Computed properties of Sb2PS2 (C2/m)

Sb2PS2 was modelled from Sb2AsS2 (C2/m) by replacing As by P.

Method
Structure relaxed by PBEsol in the program VASP. Relaxed separately: the machine-learned potential PET-OMAD-S.

Computing times, on virtual CPUs of a shared server
Method | k-points | One run
PBEsol (VASP) | 8×8×3 | 4.2 min on 1 CPU
PET-OMAD-S | n/a | under 1 s on 1 CPU
One run is the wall time to compute the 10-atom cell from scratch, at fixed geometry with those k-points, plus any analysis of its bands, orbitals and charges, which differs between methods.

The formation energy's elemental references include orthorhombic P and the S8 molecule.

Structure
data_Sb2PS2
_symmetry_space_group_name_H-M 'C2/m'
_symmetry_Int_Tables_number 12
_cell_length_a 10.405
_cell_length_b 3.895
_cell_length_c 12.017
_cell_angle_alpha 90
_cell_angle_beta 113.96
_cell_angle_gamma 90
loop_
_atom_site_label
_atom_site_fract_x
_atom_site_fract_y
_atom_site_fract_z
S1 0.6732 0 0.0816
S2 0.4791 0 0.2717
P1 0.1085 0 0.5068
Sb1 0.2778 0 0.3386
Sb2 0.0813 0 0.8967

Properties
Method | Formation energy (eV/atom) | Volume per atom (Å³) | Bulk modulus (GPa)
PBEsol | −0.181 | 22.26 | n/a
PET-OMAD-S | −0.180 | 22.32 | 36

It has no band gap in PBEsol.

Stability
At 0 K, PET-OMAD-S finds no imaginary vibration in a supercell of 40 atoms.